Relaxed structures: InPS3

In InPS3, a fraction x of the In atoms was replaced by K. Every composition used one cell of 10 atoms with 2 of these sites, and the atoms and the lattice relaxed.

InPS3 (Immm), relaxed in vdW-DF3-opt1 (Quantum ESPRESSO):
{"group": "Immm", "cell": {"a": 6.78, "b": 7.537, "c": 8.936}, "sites": [["In", "4g", 0, 0.2662, 0], ["P", "4i", 0, 0, 0.3339], ["S", "4h", 0, 0.2081, 0.5], ["S", "8m", 0.2486, 0, 0.2143]]}

KInP2S6 (Imm2), relaxed in PBEsol (our DFT code):
{"group": "Imm2", "cell": {"a": 6.839, "b": 8.913, "c": 7.883}, "sites": [["In", "2a", 0, 0, 0.2344], ["K", "2a", 0, 0, 0.7182], ["P", "4d", 0, 0.3352, 0.0052], ["S", "2b", 0, 0.5, 0.2032], ["S", "2b", 0, 0.5, 0.8069], ["S", "8e", 0.2456, 0.2166, 0.0067]]}

KInP2S6 (Imm2), relaxed in LDA (GPAW):
{"group": "Imm2", "cell": {"a": 6.666, "b": 8.805, "c": 7.543}, "sites": [["In", "2a", 0, 0, 0.2389], ["K", "2a", 0, 0, 0.7179], ["P", "4d", 0, 0.334, 0.0044], ["S", "2b", 0, 0.5, 0.2109], ["S", "2b", 0, 0.5, 0.7974], ["S", "8e", 0.2488, 0.2861, 0.5065]]}

KInP2S6 (Imm2), relaxed in vdW-DF3-opt1 (Quantum ESPRESSO):
{"group": "Imm2", "cell": {"a": 6.802, "b": 8.954, "c": 7.751}, "sites": [["In", "2a", 0, 0, 0.2417], ["K", "2a", 0, 0, 0.7207], ["P", "4d", 0, 0.3347, 0.004], ["S", "2b", 0, 0.5, 0.2067], ["S", "2b", 0, 0.5, 0.8009], ["S", "8e", 0.2485, 0.2167, 0.0055]]}

KPS3 (Immm), relaxed in r2SCAN (our DFT code):
{"group": "Immm", "cell": {"a": 6.912, "b": 8.365, "c": 9.177}, "sites": [["K", "4g", 0, 0.2546, 0], ["P", "4i", 0, 0, 0.3393], ["S", "4h", 0, 0.1867, 0.5], ["S", "8m", 0.2446, 0, 0.2287]]}

KPS3 (Immm), relaxed in PBEsol (our DFT code):
{"group": "Immm", "cell": {"a": 6.81, "b": 8.21, "c": 9.075}, "sites": [["K", "4g", 0, 0.2549, 0], ["P", "4i", 0, 0, 0.3383], ["S", "4h", 0, 0.1912, 0.5], ["S", "8m", 0.2492, 0, 0.2261]]}

KPS3 (Immm), relaxed in LDA (GPAW):
{"group": "Immm", "cell": {"a": 6.646, "b": 7.789, "c": 8.895}, "sites": [["K", "4g", 0, 0.2585, 0], ["P", "4i", 0, 0, 0.3364], ["S", "4h", 0, 0.2015, 0.5], ["S", "8m", 0.2452, 0.5, 0.2778]]}

KPS3 (Immm), relaxed in vdW-DF3-opt1 (Quantum ESPRESSO):
{"group": "Immm", "cell": {"a": 6.771, "b": 7.969, "c": 9.034}, "sites": [["K", "4g", 0, 0.2593, 0], ["P", "4i", 0, 0, 0.3369], ["S", "4h", 0, 0.1984, 0.5], ["S", "8m", 0.248, 0.5, 0.2762]]}
